Sn3Pb6Si (R3m)

This crystal was modelled from Sn3Ge6Si (R3m; itself made from Ge by substitution) by replacing Ge by Pb.

Method
VASP relaxed the cell in PBEsol, with PBE PAW potentials (Si, Sn_d, Pb_d), a 520 eV cutoff, Gaussian smearing of 0.1 eV. A copy was also relaxed with the machine-learned potential PET-OMAD-S.

Computing times, on virtual CPUs of a shared server
Method | k-points | One run
PBEsol (VASP) | 7×7×7 | 3 min on 8 CPUs
rSCAN (VASP) | 7×7×7 | 11 min on 6 CPUs
PET-OMAD-S | n/a | under 1 s on 1 CPU
One run is the wall time to compute the 10-atom cell from scratch, at fixed geometry with those k-points, plus any analysis of its bands, orbitals and charges, which differs between methods.

A machine-learned potential finds that this structure, once disturbed, distorts and gains at least 158 meV per atom. The density of states is a broadened average over interpolated bands, and can be 20% or more from the value at the Fermi level itself.

Structure
The crystal is trigonal (R3m). Its primitive cell in extended XYZ format, in Å:
10
Lattice="-2.3358 4.0457 0 -2.3358 -4.0457 0 2.3358 -1.3486 19.5089" pbc="T T T"
Si 0 0 14.721
Pb 0 -2.697 18.344
Pb 0 0 12.039
Pb -2.336 -1.349 10.85
Pb -2.336 -1.349 7.875
Pb -2.336 1.349 3.952
Pb 0 0 2.761
Sn -2.336 -1.349 19.375
Sn 0 -2.697 15.413
Sn -2.336 1.349 6.845

Properties
Property | PBEsol | PET-OMAD-S
Formation energy (eV/atom) | 0.287 | 0.247
Volume per atom (Å³) | 36.87 | 36.86
Bulk modulus (GPa) | n/a | 35
Density of states at E_F (states/eV per atom) | 0.24 | n/a

It has no band gap in PBEsol, and the states at the Fermi level are mainly Pb p and Sn p. Local-orbital LDA in the program CP2K disagrees on the volume per atom, giving 33.98 Å³.

Stability
At 0 K, PET-OMAD-S finds a vibration that is very soft or unstable. In PBEsol it is unstable against its elements.